Magnetic moments of Cr5MnSb3 (Imm2)

The starting structure is that of Cr2P (Imm2), with the Cr on one of its sites replaced by Mn, and P replaced by Sb.

VASP relaxed the atoms and the lattice in PBE, with PBE PAW potentials (Cr_pv, Mn_pv, Sb), a 520 eV cutoff, Gaussian smearing of 0.1 eV and 5×5×5 k-points along the computed cell's own vectors. The spins are collinear and spin–orbit coupling is left out, so no moment has an orbital part. An atom's moment is the part within a sphere round it, so the atoms' moments needn't add up to the cell's. In a test, such moments on V to Ni lay typically 0.2 to 0.4 μB from measured ordered moments. In a test, a search of spin orders like the one below ended with antiparallel spins for three in four known antiferromagnets, and with parallel ones for seven in eight ferromagnets.

Computing times, on virtual CPUs of a shared server
Method | k-points | Work | Runs | Total CPU time
PBE (VASP) | 5×5×5 | 1 cell of 18 atoms, relaxed | 12 | 20 h
A total includes any relaxation, mostly from another method's geometry, and further runs for band edges, spin states, other properties or references, whose cells and meshes can differ.

The atoms moved far, or the cell changed much in shape, as it relaxed. So its bonds may not be those of the starting structure. The PBE formation energy is against the pure elements, each relaxed by the same method, and has no fitted corrections. In a test on known compounds, such values lay typically 0.05 eV per atom from measured enthalpies, and over 0.18 in one case of ten.

The crystal is orthorhombic (Imm2). Its 18-atom cell in POSCAR format:
Cr5MnSb3
1.0
-3.9624 5.7699 3.4567
3.9624 -5.7699 3.4567
3.9624 5.7699 -3.4567
Cr Mn Sb
10 2 6
Direct
0.776 0.5931 0.8171
0.776 0.9589 0.1829
0.9936 0.8261 0.5865
0.2396 0.4071 0.4135
0.9936 0.4071 0.1675
0.2396 0.8261 0.8325
0.6313 0.8123 0.819
0.9933 0.8123 0.181
0.2982 0.7982 0.5
0.486 0.486 0
0.534 0.2857 0.2483
0.0374 0.2857 0.7517
0.3424 0.7692 0.1047
0.6645 0.2377 0.8953
0.3424 0.2377 0.5731
0.6645 0.7692 0.4269
0.8845 0.3845 0.5
0.1012 0.1012 0

Spin moments in μB, in the same order of atoms:
PBE: −2.40 −2.40 2.57 2.57 2.57 2.57 2.92 2.92 −2.68 2.72 −3.67 −3.67 −0.03 −0.03 −0.03 −0.03 0.01 −0.08

Net spin moment of the 18-atom cell: PBE gives 4.29 μB
Formation energy: PBE gives 0.313 eV/atom
Volume: PBE gives 17.56 Å³ per atom

In PBE the state given has antiparallel spins that don't cancel, and no gap or one of under 0.1 eV. Its spins started with sizes of 3 μB on Cr and 4 μB on Mn. The crystal was first relaxed from a start with parallel spins, and two other patterns of signs were then tried at that geometry. The lower lay 52 meV per atom of Cr or Mn below the first state, so it was relaxed in its turn and is the one given. The first had antiparallel spins that don't cancel, with a net moment of 19.11 μB for this cell. An order that wasn't tried may lie lower. The relaxation kept the symmetry of the atoms and their starting spins. Any distortions of under 0.02 Å were then averaged out.

As the formation energy is positive, the crystal is unstable against its elements in this method.